Relaxed structures: SrLaAgSe3

One point defect at a time was put into SrLaAgSe3: Se vacancy (5-fold site); H interstitial. The perfect cell has 36 atoms. Its lattice was held, and the atoms relaxed.

A neutral Se vacancy (5-fold site) in SrLaAgSe3 (Cmcm), 36-atom cell, relaxed in r2SCAN:
35
Lattice="6.4421 6.9547 0 -6.4421 6.9547 0 0 0 11.1717" pbc="T T T"
La -0.014 0.081 0.04
La -2.133 7.036 0.04
La 2.147 6.981 0.021
Se -0.021 4.997 0.787
Se 4.316 4.997 0.787
Ag -4.295 6.014 2.175
Se 0.059 1.234 2.829
Sr 2.147 3.538 2.778
Ag -0.02 6.663 2.821
Ag 4.314 6.663 2.821
Se -2.206 8.189 2.829
Se 2.147 8.254 2.803
Sr -2.086 3.499 2.924
Sr -0.062 10.454 2.924
Se -4.295 4.993 4.782
Se 0.012 4.977 4.853
Se 4.283 4.977 4.853
La -6.414 6.956 5.585
La -2.176 6.956 5.585
La 2.147 6.957 5.588
Se -0.02 8.95 6.337
Se 4.314 8.95 6.337
Se -4.295 8.957 6.378
Sr 2.147 10.369 8.199
Sr 0.005 3.442 8.38
Se -2.164 5.696 8.438
Se 2.147 5.727 8.394
Ag -4.295 7.301 8.421
Ag -0.022 7.31 8.4
Ag 4.317 7.31 8.4
Sr -2.153 10.397 8.38
Se 0.017 12.65 8.438
Se -4.295 9.005 10.416
Se 0.019 9.003 10.421
Se 4.276 9.003 10.421

A neutral Se vacancy (5-fold site) in SrLaAgSe3 (Cmcm), 36-atom cell, relaxed in PBEsol:
35
Lattice="6.3533 6.8211 0 -6.3533 6.8211 0 0 0 10.995" pbc="T T T"
La -0.012 0.081 0.035
La 2.118 6.844 0.02
La -2.105 6.902 0.035
Se -0.02 4.871 0.761
Se 4.256 4.871 0.761
Ag -4.236 5.974 2.213
Sr 2.118 3.477 2.736
Se 0.069 1.193 2.788
Sr -2.066 3.439 2.841
Ag -0.02 6.52 2.774
Ag 4.256 6.52 2.774
Se -2.187 8.014 2.788
Se 2.118 8.086 2.758
Sr -0.052 10.26 2.841
Se -4.236 4.855 4.719
Se 0.014 4.844 4.778
Se 4.222 4.844 4.778
La -6.328 6.805 5.505
La -2.143 6.805 5.505
La 2.118 6.824 5.5
Se -0.023 8.802 6.229
Se 4.259 8.802 6.229
Se -4.236 8.806 6.263
Sr 2.118 10.165 8.085
Sr 0.007 3.371 8.234
Sr -2.125 10.193 8.234
Se -2.131 5.59 8.311
Se 2.118 5.62 8.261
Ag -4.236 7.17 8.286
Ag -0.018 7.182 8.268
Ag 4.253 7.182 8.268
Se 0.013 12.411 8.311
Se -4.236 8.864 10.255
Se 0.017 8.86 10.266
Se 4.219 8.86 10.266

A neutral H interstitial in SrLaAgSe3 (Cmcm), 36-atom cell, relaxed in r2SCAN:
37
Lattice="6.4421 6.9547 0 -6.4421 6.9547 0 0 0 11.1717" pbc="T T T"
La -2.147 6.937 0.03
La 2.147 6.946 0.038
La 0.001 13.9 0.038
Se -4.3 4.951 0.793
Se 0.005 4.951 0.793
Se 4.295 4.957 0.795
Se 0.006 1.265 2.825
Sr -2.147 3.524 2.767
Sr 2.169 3.531 2.815
Ag -4.306 6.601 2.845
Ag 0.012 6.601 2.845
Ag 4.295 6.625 2.834
Se -2.147 8.186 2.822
Se 2.141 8.219 2.825
Sr -0.022 10.486 2.815
H -2.147 4.906 4.769
Se -4.385 4.912 4.86
Se 0.091 4.912 4.86
Se 4.295 4.948 4.851
La 0.002 0.025 5.632
La -2.147 6.961 5.628
La 2.145 6.98 5.632
Se 4.295 8.943 6.391
Se -4.296 8.953 6.402
Se 0.002 8.953 6.402
Sr 0.009 3.401 8.44
Se -2.147 5.661 8.411
Se 2.148 5.679 8.417
Ag -4.29 7.267 8.419
Ag -0.005 7.267 8.419
Ag 4.295 7.273 8.42
Sr -2.147 10.359 8.406
Sr 2.139 10.355 8.44
Se 0 12.634 8.417
Se -4.289 8.935 10.452
Se -0.005 8.935 10.452
Se 4.295 8.941 10.453

A neutral H interstitial in SrLaAgSe3 (Cmcm), 36-atom cell, relaxed in PBEsol:
37
Lattice="6.3533 6.8211 0 -6.3533 6.8211 0 0 0 10.995" pbc="T T T"
La -2.118 6.8 0.019
La 2.116 6.808 0.035
La 0.001 13.629 0.035
Se -4.239 4.819 0.769
Se 0.003 4.819 0.769
Se 4.236 4.825 0.773
Sr -2.118 3.451 2.723
Se 0.01 1.224 2.778
Sr 2.132 3.468 2.782
Ag -4.237 6.459 2.794
Ag 0.002 6.459 2.794
Ag 4.236 6.481 2.787
Se -2.118 8.032 2.761
Se 2.108 8.045 2.778
Sr -0.015 10.289 2.782
Se -4.27 4.787 4.789
H -2.118 4.767 4.788
Se 0.034 4.787 4.789
Se 4.236 4.819 4.782
La 0.014 0.014 5.539
La 2.104 6.835 5.539
La -2.118 6.875 5.538
Se -4.245 8.833 6.292
Se 0.01 8.833 6.292
Se 4.236 8.788 6.269
Sr 0.001 3.333 8.301
Se -2.118 5.57 8.262
Se 2.112 5.578 8.28
Ag 4.236 7.144 8.283
Ag -4.231 7.153 8.28
Ag -0.004 7.153 8.28
Sr -2.118 10.168 8.29
Sr 2.116 10.154 8.301
Se 0.005 12.399 8.28
Se -4.232 8.796 10.295
Se -0.003 8.796 10.295
Se 4.236 8.797 10.293
